Relaxed structures: AlBNP

Hydrostatic pressure was applied to AlBNP. The atoms and the lattice relaxed at each pressure.

AlBNP (C2/m), relaxed in rev-vdW-DF2 (Quantum ESPRESSO):
{"group": "C2/m", "cell": {"a": 12.513, "b": 3.237, "c": 5.619, "beta": 114.93}, "sites": [["Al", "4i", 0.1477, 0, 0.9684], ["B", "4i", 0.1334, 0.5, 0.5377], ["N", "4i", 0.1669, 0.5, 0.8163], ["P", "4i", 0.0931, 0, 0.3285]]}

AlBNP (C2/m), relaxed in LDA (VASP):
{"group": "C2/m", "cell": {"a": 12.283, "b": 3.206, "c": 5.576, "beta": 115.24}, "sites": [["Al", "4i", 0.1473, 0, 0.9671], ["B", "4i", 0.134, 0.5, 0.5378], ["N", "4i", 0.1667, 0.5, 0.8163], ["P", "4i", 0.0939, 0, 0.3289]]}

AlBNP (C2/m), at 5 GPa, relaxed in r2SCAN+rVV10 (VASP):
{"group": "C2/m", "cell": {"a": 12.119, "b": 3.195, "c": 5.564, "beta": 115.49}, "sites": [["Al", "4i", 0.1459, 0, 0.9643], ["B", "4i", 0.1337, 0.5, 0.5369], ["N", "4i", 0.1664, 0.5, 0.8159], ["P", "4i", 0.0939, 0, 0.3271]]}

AlBNP (C2/m), at 5 GPa, relaxed in rev-vdW-DF2 (Quantum ESPRESSO):
{"group": "C2/m", "cell": {"a": 12.162, "b": 3.214, "c": 5.6, "beta": 115.73}, "sites": [["Al", "4i", 0.1445, 0, 0.9628], ["B", "4i", 0.1345, 0.5, 0.537], ["N", "4i", 0.1657, 0.5, 0.8146], ["P", "4i", 0.0944, 0, 0.3277]]}

AlBNP (C2/m), at 5 GPa, relaxed in LDA (VASP):
{"group": "C2/m", "cell": {"a": 11.969, "b": 3.186, "c": 5.56, "beta": 116.09}, "sites": [["Al", "4i", 0.1444, 0, 0.9622], ["B", "4i", 0.1358, 0.5, 0.5378], ["N", "4i", 0.1653, 0.5, 0.8148], ["P", "4i", 0.0959, 0, 0.3288]]}

AlBNP (C2/m), at 5 GPa, relaxed in vdW-DF2 (SIESTA):
{"group": "C2/m", "cell": {"a": 12.752, "b": 3.248, "c": 5.607, "beta": 114.09}, "sites": [["Al", "4i", 0.1493, 0, 0.9725], ["B", "4i", 0.1326, 0.5, 0.5362], ["N", "4i", 0.1666, 0.5, 0.8181], ["P", "4i", 0.0921, 0, 0.3264]]}

AlBNP (C2/m), at 10 GPa, relaxed in r2SCAN+rVV10 (VASP):
{"group": "C2/m", "cell": {"a": 11.872, "b": 3.177, "c": 5.547, "beta": 116.16}, "sites": [["Al", "4i", 0.1439, 0, 0.9613], ["B", "4i", 0.1351, 0.5, 0.5372], ["N", "4i", 0.1651, 0.5, 0.8151], ["P", "4i", 0.0957, 0, 0.3275]]}

AlBNP (C2/m), at 10 GPa, relaxed in rev-vdW-DF2 (Quantum ESPRESSO):
{"group": "C2/m", "cell": {"a": 11.903, "b": 3.193, "c": 5.581, "beta": 116.42}, "sites": [["Al", "4i", 0.1425, 0, 0.9598], ["B", "4i", 0.1363, 0.5, 0.5375], ["N", "4i", 0.1644, 0.5, 0.8136], ["P", "4i", 0.0964, 0, 0.3281]]}

AlBNP (C2/m), at 10 GPa, relaxed in LDA (VASP):
{"group": "C2/m", "cell": {"a": 11.718, "b": 3.169, "c": 5.542, "beta": 116.78}, "sites": [["Al", "4i", 0.1424, 0, 0.9595], ["B", "4i", 0.1381, 0.5, 0.5393], ["N", "4i", 0.1637, 0.5, 0.8143], ["P", "4i", 0.0981, 0, 0.33]]}

AlBNP (C2/m), at 10 GPa, relaxed in vdW-DF2 (SIESTA):
{"group": "C2/m", "cell": {"a": 12.356, "b": 3.228, "c": 5.599, "beta": 115.16}, "sites": [["Al", "4i", 0.1446, 0, 0.9631], ["B", "4i", 0.1333, 0.5, 0.5344], ["N", "4i", 0.1655, 0.5, 0.8148], ["P", "4i", 0.0929, 0, 0.3241]]}

AlBNP (C2/m), at 15 GPa, relaxed in r2SCAN+rVV10 (VASP):
{"group": "C2/m", "cell": {"a": 11.665, "b": 3.161, "c": 5.525, "beta": 116.62}, "sites": [["Al", "4i", 0.1425, 0, 0.9598], ["B", "4i", 0.1366, 0.5, 0.5382], ["N", "4i", 0.1639, 0.5, 0.8148], ["P", "4i", 0.0973, 0, 0.3285]]}

AlBNP (C2/m), at 15 GPa, relaxed in rev-vdW-DF2 (Quantum ESPRESSO):
{"group": "C2/m", "cell": {"a": 11.686, "b": 3.176, "c": 5.557, "beta": 116.92}, "sites": [["Al", "4i", 0.1411, 0, 0.9585], ["B", "4i", 0.138, 0.5, 0.5388], ["N", "4i", 0.163, 0.5, 0.8135], ["P", "4i", 0.0983, 0, 0.3296]]}

AlBNP (C2/m), at 15 GPa, relaxed in LDA (VASP):
{"group": "C2/m", "cell": {"a": 11.516, "b": 3.156, "c": 5.527, "beta": 117.73}, "sites": [["Al", "4i", 0.1405, 0, 0.9576], ["B", "4i", 0.1412, 0.5, 0.5424], ["N", "4i", 0.1614, 0.5, 0.8142], ["P", "4i", 0.1013, 0, 0.3322]]}

AlBNP (C2/m), at 15 GPa, relaxed in vdW-DF2 (SIESTA):
{"group": "C2/m", "cell": {"a": 12.096, "b": 3.207, "c": 5.577, "beta": 115.76}, "sites": [["Al", "4i", 0.1426, 0, 0.9595], ["B", "4i", 0.1341, 0.5, 0.5338], ["N", "4i", 0.1647, 0.5, 0.8136], ["P", "4i", 0.094, 0, 0.3236]]}
